Relaxed structures: YSc2In3N6

In YSc2In3N6, every In atom was replaced by Al or Ga. Each began in the structure of YSc2In3N6, and the atoms and the lattice relaxed within its symmetry.

YSc2In3N6 (Cm), relaxed in PBEsol (Quantum ESPRESSO):
{"group": "Cm", "cell": {"a": 16.881, "b": 3.292, "c": 5.653, "beta": 109.42}, "sites": [["In", "2a", 0.1618, 0.5, 0.3276], ["In", "2a", 0.3349, 0, 0.6678], ["In", "2a", 0.3376, 0.5, 0.1744], ["N", "2a", 0.0765, 0.5, 0.9044], ["N", "2a", 0.0766, 0, 0.408], ["N", "2a", 0.2516, 0, 0.2619], ["N", "2a", 0.2536, 0.5, 0.7522], ["N", "2a", 0.4217, 0, 0.0883], ["N", "2a", 0.4221, 0.5, 0.586], ["Sc", "2a", 0.4974, 0.5, 0.9968], ["Sc", "2a", 0.4981, 0, 0.4981], ["Y", "2a", 0.1681, 0, 0.8344]]}

YSc2Al3N6 (Cm), relaxed in PBEsol (Quantum ESPRESSO):
{"group": "Cm", "cell": {"a": 15.91, "b": 3.077, "c": 5.38, "beta": 109.28}, "sites": [["Al", "2a", 0.1617, 0, 0.8116], ["Al", "2a", 0.1693, 0.5, 0.3464], ["Al", "2a", 0.3346, 0, 0.6658], ["N", "2a", 0.0885, 0, 0.4266], ["N", "2a", 0.0934, 0.5, 0.9162], ["N", "2a", 0.2405, 0, 0.2743], ["N", "2a", 0.244, 0.5, 0.7252], ["N", "2a", 0.4142, 0.5, 0.598], ["N", "2a", 0.4207, 0, 0.0739], ["Sc", "2a", 0.0013, 0.5, 0.501], ["Sc", "2a", 0.0069, 0, 0.0048], ["Y", "2a", 0.325, 0.5, 0.1564]]}

YSc2Ga3N6 (Cm), relaxed in PBEsol (Quantum ESPRESSO):
{"group": "Cm", "cell": {"a": 16.274, "b": 3.177, "c": 5.418, "beta": 108.32}, "sites": [["Ga", "2a", 0.1586, 0.5, 0.0144], ["Ga", "2a", 0.3294, 0, 0.0075], ["Ga", "2a", 0.3503, 0.5, 0.5337], ["N", "2a", 0.0775, 0.5, 0.2451], ["N", "2a", 0.0777, 0, 0.7486], ["N", "2a", 0.2361, 0, 0.1716], ["N", "2a", 0.27, 0.5, 0.7415], ["N", "2a", 0.4079, 0.5, 0.2585], ["N", "2a", 0.4185, 0, 0.756], ["Sc", "2a", 0.0005, 0.5, 0.5067], ["Sc", "2a", 0.4961, 0.5, 0.0045], ["Y", "2a", 0.1774, 0, 0.5118]]}

YSc2Ga3N6 (Cm), held on the lattice of YSc2In3N6, relaxed in PBEsol (Quantum ESPRESSO):
{"group": "Cm", "cell": {"a": 16.881, "b": 3.292, "c": 5.653, "beta": 109.42}, "sites": [["Ga", "2a", 0.1584, 0.5, 0.2839], ["Ga", "2a", 0.326, 0, 0.6118], ["Ga", "2a", 0.3584, 0.5, 0.151], ["N", "2a", 0.072, 0, 0.4203], ["N", "2a", 0.079, 0.5, 0.9176], ["N", "2a", 0.226, 0, 0.303], ["N", "2a", 0.2725, 0.5, 0.8177], ["N", "2a", 0.3976, 0.5, 0.5369], ["N", "2a", 0.4273, 0, 0.1014], ["Sc", "2a", 0.0003, 0.5, 0.5042], ["Sc", "2a", 0.0039, 0, 0.0207], ["Y", "2a", 0.1786, 0, 0.8315]]}
